Relaxed structures: YHBrI

In YHBrI, every Y atom was replaced by Sc, La or Lu. Each began in the structure of YHBrI, and the atoms and the lattice relaxed within its symmetry.

YHBrI (P63mc), relaxed in vdW-DF3-opt1 (Quantum ESPRESSO):
{"group": "P6_3mc", "cell": {"a": 3.875, "c": 14.564}, "sites": [["Br", "2b", "1/3", "2/3", 0.3715], ["H", "2b", "1/3", "2/3", 0.0023], ["I", "2b", "1/3", "2/3", 0.6462], ["Y", "2a", 0, 0, 0.4998]]}

YHBrI (P63mc), relaxed in rev-vdW-DF2 (CP2K):
{"group": "P6_3mc", "cell": {"a": 3.893, "c": 14.756}, "sites": [["Br", "2b", "1/3", "2/3", 0.3718], ["H", "2b", "1/3", "2/3", 0.002], ["I", "2b", "1/3", "2/3", 0.6458], ["Y", "2a", 0, 0, 0.0001]]}

YHBrI (P63mc), relaxed in vdW-DF (SIESTA):
{"group": "P6_3mc", "cell": {"a": 3.985, "c": 15.364}, "sites": [["Br", "2b", "1/3", "2/3", 0.3754], ["H", "2b", "1/3", "2/3", 0.0017], ["I", "2b", "1/3", "2/3", 0.6423], ["Y", "2a", 0, 0, 0.0002]]}

ScHBrI (P63mc), relaxed in rVV10 (our DFT code):
{"group": "P6_3mc", "cell": {"a": 3.736, "c": 14.475}, "sites": [["Br", "2b", "1/3", "2/3", 0.3738], ["H", "2b", "1/3", "2/3", 0.0028], ["I", "2b", "1/3", "2/3", 0.6434], ["Sc", "2a", 0, 0, 0.4998]]}

ScHBrI (P63mc), relaxed in r2SCAN+D3(BJ) (our DFT code):
{"group": "P6_3mc", "cell": {"a": 3.699, "c": 14.507}, "sites": [["Br", "2b", "1/3", "2/3", 0.3761], ["H", "2b", "1/3", "2/3", 0.0029], ["I", "2b", "1/3", "2/3", 0.6408], ["Sc", "2a", 0, 0, 0.4999]]}

ScHBrI (P63mc), relaxed in r2SCAN+rVV10 (our DFT code):
{"group": "P6_3mc", "cell": {"a": 3.702, "c": 14.49}, "sites": [["Br", "2b", "1/3", "2/3", 0.3758], ["H", "2b", "1/3", "2/3", 0.0029], ["I", "2b", "1/3", "2/3", 0.6411], ["Sc", "2a", 0, 0, 0.4999]]}

LaHBrI (P63mc), relaxed in rVV10 (our DFT code):
{"group": "P6_3mc", "cell": {"a": 4.191, "c": 14.657}, "sites": [["Br", "2b", "1/3", "2/3", 0.3667], ["H", "2b", "1/3", "2/3", 0.0015], ["I", "2b", "1/3", "2/3", 0.6522], ["La", "2a", 0, 0, 0.4993]]}

LaHBrI (P63mc), relaxed in r2SCAN+D3(BJ) (our DFT code):
{"group": "P6_3mc", "cell": {"a": 4.162, "c": 14.81}, "sites": [["Br", "2b", "1/3", "2/3", 0.3701], ["H", "2b", "1/3", "2/3", 0.0016], ["I", "2b", "1/3", "2/3", 0.6485], ["La", "2a", 0, 0, 0.4994]]}

LaHBrI (P63mc), relaxed in vdW-DF3-opt1 (Quantum ESPRESSO):
{"group": "P6_3mc", "cell": {"a": 4.13, "c": 14.589}, "sites": [["Br", "2b", "1/3", "2/3", 0.3685], ["H", "2b", "1/3", "2/3", 0.002], ["I", "2b", "1/3", "2/3", 0.6499], ["La", "2a", 0, 0, 0.4993]]}

LaHBrI (P63mc), relaxed in r2SCAN+rVV10 (our DFT code):
{"group": "P6_3mc", "cell": {"a": 4.159, "c": 14.747}, "sites": [["Br", "2b", "1/3", "2/3", 0.3695], ["H", "2b", "1/3", "2/3", 0.0016], ["I", "2b", "1/3", "2/3", 0.6492], ["La", "2a", 0, 0, 0.4994]]}

LuHBrI (P63mc), relaxed in rVV10 (our DFT code):
{"group": "P6_3mc", "cell": {"a": 3.856, "c": 14.654}, "sites": [["Br", "2b", "1/3", "2/3", 0.3712], ["H", "2b", "1/3", "2/3", 0.0019], ["I", "2b", "1/3", "2/3", 0.6465], ["Lu", "2a", 0, 0, 0.0001]]}

LuHBrI (P63mc), relaxed in r2SCAN+D3(BJ) (our DFT code):
{"group": "P6_3mc", "cell": {"a": 3.815, "c": 14.719}, "sites": [["Br", "2b", "1/3", "2/3", 0.3742], ["H", "2b", "1/3", "2/3", 0.002], ["I", "2b", "1/3", "2/3", 0.6435], ["Lu", "2a", 0, 0, 0.0001]]}

LuHBrI (P63mc), relaxed in LDA (GPAW):
{"group": "P6_3mc", "cell": {"a": 3.738, "c": 14.272}, "sites": [["Br", "2b", "1/3", "2/3", 0.3721], ["H", "2b", "1/3", "2/3", 0.0025], ["I", "2b", "1/3", "2/3", 0.6452], ["Lu", "2a", 0, 0, 0.4999]]}

LuHBrI (P63mc), relaxed in r2SCAN+rVV10 (our DFT code):
{"group": "P6_3mc", "cell": {"a": 3.813, "c": 14.672}, "sites": [["Br", "2b", "1/3", "2/3", 0.3737], ["H", "2b", "1/3", "2/3", 0.002], ["I", "2b", "1/3", "2/3", 0.6439], ["Lu", "2a", 0, 0, 0.0001]]}

LuHBrI (P63mc), relaxed in vdW-DF (SIESTA):
{"group": "P6_3mc", "cell": {"a": 3.914, "c": 15.378}, "sites": [["Br", "2b", "1/3", "2/3", 0.376], ["H", "2b", "1/3", "2/3", 0.0017], ["I", "2b", "1/3", "2/3", 0.6415], ["Lu", "2a", 0, 0, 0.0004]]}

ScHBrI (P63mc), held on the lattice of YHBrI, relaxed in HSE06+D3 (VASP):
{"group": "P6_3mc", "cell": {"a": 3.898, "c": 15.092}, "sites": [["Br", "2b", "1/3", "2/3", 0.385], ["H", "2b", "1/3", "2/3", 0.0024], ["I", "2b", "1/3", "2/3", 0.6321], ["Sc", "2a", 0, 0, 0.0002]]}

ScHBrI (P63mc), held on the lattice of YHBrI, relaxed in rVV10 (our DFT code):
{"group": "P6_3mc", "cell": {"a": 3.936, "c": 14.668}, "sites": [["Br", "2b", "1/3", "2/3", 0.3789], ["H", "2b", "1/3", "2/3", 0.0022], ["I", "2b", "1/3", "2/3", 0.6388], ["Sc", "2a", 0, 0, 0.4998]]}

ScHBrI (P63mc), held on the lattice of YHBrI, relaxed in r2SCAN+D3(BJ) (our DFT code):
{"group": "P6_3mc", "cell": {"a": 3.906, "c": 14.765}, "sites": [["Br", "2b", "1/3", "2/3", 0.3818], ["H", "2b", "1/3", "2/3", 0.0023], ["I", "2b", "1/3", "2/3", 0.6356], ["Sc", "2a", 0, 0, 0.5]]}

ScHBrI (P63mc), held on the lattice of YHBrI, relaxed in r2SCAN+rVV10 (our DFT code):
{"group": "P6_3mc", "cell": {"a": 3.906, "c": 14.715}, "sites": [["Br", "2b", "1/3", "2/3", 0.3812], ["H", "2b", "1/3", "2/3", 0.0023], ["I", "2b", "1/3", "2/3", 0.6362], ["Sc", "2a", 0, 0, 0.5]]}
